Relaxed structures: Hf3VS2Se6

Sheets with different numbers of (100) layers were taken from layered Hf3VS2Se6, stacked as in the bulk. Indices refer to the conventional cell of the ordered crystal (Cm). Each sheet stands free in vacuum, and its atoms and in-plane lattice relaxed.

A sheet of Hf3VS2Se6 (Cm), 1 layer, spin-polarized, relaxed in r2SCAN+D3(BJ):
12
Lattice="12.5878 0 0 0 3.6811 0 0 0 16.2165" pbc="T T F"
Se 4.157 0 6.538
Se 7.365 1.841 6.542
Se 10.571 0 6.563
Se 0.895 1.841 6.639
Hf 6.351 0 8.146
Hf 3.073 1.841 8.093
V 0.004 0 8.17
Hf 9.56 1.841 8.184
S 8.437 0 9.548
S 11.647 1.841 9.458
Se 1.967 0 9.687
Se 5.208 1.841 9.707

A sheet of Hf3VS2Se6 (Cm), 1 layer, spin-polarized, relaxed in rVV10:
12
Lattice="12.714 0 0 0 3.698 0 0 0 16.2165" pbc="T T F"
Se 4.211 0 6.528
Se 10.684 0 6.506
Se 7.446 1.849 6.508
Se 0.92 1.849 6.599
Hf 3.078 1.849 8.124
Hf 6.4 0 8.16
V 12.674 0 8.166
Hf 9.642 1.849 8.169
S 11.778 1.849 9.456
S 8.541 0 9.562
Se 1.987 0 9.738
Se 5.278 1.849 9.757

A sheet of Hf3VS2Se6 (Cm), 2 layers, spin-polarized, relaxed in r2SCAN+D3(BJ):
24
Lattice="12.5728 0 0 0 3.6792 0 0 0 22.2835" pbc="T T F"
Se 4.164 0 6.488
Se 7.387 1.84 6.52
Se 10.57 0 6.581
Se 0.88 1.84 6.636
Hf 3.081 1.84 8.038
Hf 6.356 0 8.111
V 0.023 0 8.195
Hf 9.562 1.84 8.196
S 8.417 0 9.545
S 11.644 1.84 9.482
Se 2 0 9.654
Se 5.203 1.84 9.658
Se 10.523 0 12.63
Se 7.315 1.84 12.627
Se 4.054 0 12.705
Se 1.119 1.84 12.651
Hf 6.208 0 14.18
V 3.126 1.84 14.209
Hf 9.481 1.84 14.225
Hf 0.114 0 14.294
S 2.218 0 15.531
S 11.575 1.84 15.646
Se 8.356 0 15.793
Se 5.104 1.84 15.757

A sheet of Hf3VS2Se6 (Cm), 2 layers, spin-polarized, relaxed in rVV10:
24
Lattice="12.7127 0 0 0 3.6999 0 0 0 22.2835" pbc="T T F"
Se 4.224 0 6.463
Se 10.692 0 6.534
Se 7.478 1.85 6.485
Se 0.891 1.85 6.596
Hf 3.091 1.85 8.043
Hf 6.418 0 8.119
V 12.699 0 8.206
Hf 9.658 1.85 8.187
S 11.784 1.85 9.496
S 8.522 0 9.565
Se 2.03 0 9.69
Se 5.271 1.85 9.696
Se 10.648 0 12.598
Se 1.127 1.85 12.604
Se 7.405 1.85 12.614
Se 4.114 0 12.669
Hf 6.266 0 14.217
V 3.127 1.85 14.189
Hf 9.579 1.85 14.233
Hf 0.109 0 14.297
S 2.262 0 15.533
S 11.717 1.85 15.669
Se 8.465 0 15.841
Se 5.158 1.85 15.807
